Relaxed structures: MoWIr4Al2

In MoWIr4Al2, a fraction x of the W atoms was replaced by Nb. Every composition used one cell of 16 atoms with 2 of these sites, and the atoms and the lattice relaxed.

NbMo2WIr8Al4 (I4/mmm), relaxed in PBEsol (VASP):
{"group": "I4/mmm", "cell": {"a": 5.681, "c": 13.991}, "sites": [["Al", "4d", 0, 0.5, 0.25], ["Al", "4e", 0, 0, 0.2513], ["Ir", "16m", 0.2484, 0.2484, 0.1339], ["Mo", "4c", 0, 0.5, 0], ["Nb", "2b", 0, 0, 0.5], ["W", "2a", 0, 0, 0]]}

NbMoIr4Al2 (P4/mmm), relaxed in r2SCAN (VASP):
{"group": "P4/mmm", "cell": {"a": 4.051, "c": 7.01}, "sites": [["Al", "1b", 0, 0, 0.5], ["Al", "1d", 0.5, 0.5, 0.5], ["Ir", "4i", 0, 0.5, 0.272], ["Mo", "1c", 0.5, 0.5, 0], ["Nb", "1a", 0, 0, 0]]}

NbMoIr4Al2 (P4/mmm), relaxed in PBEsol (VASP):
{"group": "P4/mmm", "cell": {"a": 4.031, "c": 6.999}, "sites": [["Al", "1b", 0, 0, 0.5], ["Al", "1d", 0.5, 0.5, 0.5], ["Ir", "4i", 0, 0.5, 0.2695], ["Mo", "1c", 0.5, 0.5, 0], ["Nb", "1a", 0, 0, 0]]}
